Ti3W3Ir2 (Pmm2)

The starting structure is that of V3Ir (Pm-3n), with V replaced by equal parts of Ti and W in one ordered arrangement.

Method
We optimised the atoms and lattice with plane-wave r2SCAN in VASP, keeping the symmetry. For comparison we relaxed it with the machine-learned potential MACE-MPA-0.

Computing times, on virtual CPUs of a shared Intel Xeon server
Method | k-points | One run
r2SCAN (VASP) | 8×8×8 | not given
r2SCAN (GPAW) | 8×8×8 | 6.6 min on 8 CPUs
MACE-MPA-0 | n/a | under 1 s on 1 CPU
One run is the wall time to compute the 8-atom cell from scratch, at fixed geometry with those k-points, plus any analysis of its bands, orbitals and charges, which differs between methods.

The density of states is a broadened average over interpolated bands, and can be 20% or more from the value at the Fermi level itself. The k-mesh alone can make changes of about 3% in the density of states, so its trend here is hardly resolved.

Structure
The crystal is orthorhombic (Pmm2). Its primitive cell in extended XYZ format, in Å:
8
Lattice="4.9362 0 0 0 5.0407 0 0 0 4.975" pbc="T T T"
Ti 0 2.52 1.262
Ti 1.242 0 2.474
Ti 3.694 0 2.474
W 0 2.52 3.764
W 2.468 1.257 0.001
W 2.468 3.784 0.001
Ir 2.468 2.52 2.461
Ir 0 0 0

Properties
Property | r2SCAN | MACE-MPA-0
Formation energy (eV/atom) | −0.453 | −0.429
Bulk modulus (GPa) | n/a | 280
Density of states within 0.4 eV of E_F (states/eV per atom) | 0.67 | n/a

Stability
At 0 K, MACE-MPA-0 finds no imaginary vibration in a supercell of 64 atoms.